Relaxed structures: AgNCO

In AgNCO, a fraction x of the O atoms was replaced by S. Every composition used one cell of 8 atoms with 2 of these sites, and the atoms and the lattice relaxed.

AgNCO (P21/m), relaxed in LDA (CP2K):
{"group": "P2_1/m", "cell": {"a": 3.178, "b": 5.992, "c": 5.688, "beta": 91.73}, "sites": [["Ag", "2a", 0, 0, 0], ["C", "2e", 0.2894, 0.25, 0.5747], ["N", "2e", 0.1479, 0.25, 0.7685], ["O", "2e", 0.4309, 0.25, 0.3837]]}

Ag2N2C2SO (Pm), relaxed in LDA (CP2K):
{"group": "Pm", "cell": {"a": 3.482, "b": 6.334, "c": 5.681, "beta": 92.45}, "sites": [["Ag", "2c", 0.009, 0.2461, 0.0173], ["C", "1a", 0.2644, 0, 0.5981], ["C", "1b", 0.7149, 0.5, 0.4122], ["N", "1a", 0.1304, 0, 0.7893], ["N", "1b", 0.8348, 0.5, 0.2157], ["O", "1b", 0.5926, 0.5, 0.6037], ["S", "1a", 0.445, 0, 0.3462]]}

AgNCS (P21/m), unstable to distortion according to a learned potential, relaxed in rVV10 (our DFT code):
{"group": "P2_1/m", "cell": {"a": 4.175, "b": 6.466, "c": 5.981, "beta": 109.22}, "sites": [["Ag", "2a", 0, 0, 0], ["C", "2e", 0.255, 0.75, 0.5325], ["N", "2e", 0.1408, 0.75, 0.3234], ["S", "2e", 0.4126, 0.75, 0.8251]]}

AgNCS (P21/m), unstable to distortion according to a learned potential, relaxed in HSE06+D3(BJ) (our DFT code):
{"group": "P2_1/m", "cell": {"a": 4.051, "b": 6.388, "c": 5.965, "beta": 109.09}, "sites": [["Ag", "2a", 0, 0, 0], ["C", "2e", 0.2604, 0.75, 0.5408], ["N", "2e", 0.1501, 0.75, 0.3347], ["S", "2e", 0.4151, 0.75, 0.8322]]}
